Crystal record: Ru2Fe4Co5Ni (I4/mmm)

This crystal was modelled from RuFe2Ni3 (P4/mmm; itself made from NiFe by substitution) by replacing 83.3% of the Ni by Co in an ordered pattern.

Method
VASP relaxed the cell in PBEsol, with PBE PAW potentials (Fe, Co, Ni, Ru_pv), a 450 eV cutoff, Gaussian smearing of 0.1 eV. That geometry also served for r2SCAN (VASP). A copy was also relaxed with the machine-learned potential PET-OMat-S.

Computing times, on virtual CPUs of a shared server
Method | k-points | One run
PBEsol (VASP) | 8×8×8 | 2.9 min on 12 CPUs
r2SCAN (VASP) | 8×8×8 | 9.5 min on 16 CPUs
PET-OMat-S | n/a | under 1 s on 1 CPU
One run is the wall time to compute the 12-atom cell from scratch, at fixed geometry with those k-points, plus any analysis of its bands, orbitals and charges, which differs between methods.

The density of states is a broadened average over interpolated bands, and can be 20% or more from the value at the Fermi level itself. Bulk Ru2Fe4Co5Ni was computed with parallel spins. At its relaxed geometry under PBEsol, one antiparallel start ends about 45 meV per magnetic atom higher, and no other order was tried.

Structure
Tetragonal, I4/mmm (No. 139), with a = 3.581 Å, c = 20.627 Å
Fe 8g (0, 1/2, 0.0817)
Co 4e (0, 0, 0.3362), 4e (0, 0, 0.1639), 2b (0, 0, 1/2)
Ni 2a (0, 0, 0)
Ru 4d (0, 1/2, 1/4)

Properties
Property | PBEsol | PET-OMat-S | r2SCAN
Formation energy (eV/atom) | 0.076 | 0.072 | n/a
Spin moment per atom (μB) | 1.22 | n/a | 1.70
Volume per atom (Å³) | 11.02 | 11.63 | n/a
Bulk modulus (GPa) | n/a | 169 | n/a
Density of states within 0.4 eV of E_F (states/eV per atom) | 1.27 | n/a | 0.99

It has no band gap in PBEsol, and the states at the Fermi level are mainly Co d and Fe d.

Stability
At 0 K, PET-OMat-S finds no imaginary vibration in a supercell of 48 atoms. In PBEsol it is unstable against its elements.